Relaxed structures: V5S8

In V5S8, one V atom in 10 (site 1 of 3) was replaced by Sc or Zn. All runs used one cell of 26 atoms, in which the atoms and the lattice relaxed.

Sc substituting for V (site 1 of 3) in V5S8 (C2/m), 1 in 10, spin-polarized, relaxed in PBEsol:
{"group": "P2/m", "cell": {"a": 7.893, "b": 6.523, "c": 8.173, "beta": 92.27}, "sites": [["S", "2m", 0.2231, 0, 0.4412], ["S", "2m", 0.3161, 0, 0.0105], ["S", "2n", 0.1955, 0.5, 0.4838], ["S", "2n", 0.2744, 0.5, 0.051], ["S", "4o", 0.0464, 0.2567, 0.7789], ["S", "4o", 0.4694, 0.2497, 0.7101], ["Sc", "1a", 0, 0, 0], ["V", "1h", 0.5, 0.5, 0.5], ["V", "2j", 0.5, 0.296, 0], ["V", "2k", 0, 0.2049, 0.5], ["V", "2m", 0.2392, 0, 0.7195], ["V", "2n", 0.2767, 0.5, 0.7722]]}

Zn substituting for V (site 1 of 3) in V5S8 (C2/m), 1 in 10, spin-polarized, relaxed in PBEsol:
{"group": "P2/m", "cell": {"a": 7.787, "b": 6.508, "c": 8.093, "beta": 91.38}, "sites": [["S", "2m", 0.2274, 0, 0.444], ["S", "2m", 0.3112, 0, 0.0172], ["S", "2n", 0.1949, 0.5, 0.4818], ["S", "2n", 0.2719, 0.5, 0.0551], ["S", "4o", 0.0415, 0.2546, 0.783], ["S", "4o", 0.4699, 0.2501, 0.7094], ["V", "1h", 0.5, 0.5, 0.5], ["V", "2j", 0.5, 0.2934, 0], ["V", "2k", 0, 0.2055, 0.5], ["V", "2m", 0.2414, 0, 0.7253], ["V", "2n", 0.271, 0.5, 0.7745], ["Zn", "1a", 0, 0, 0]]}
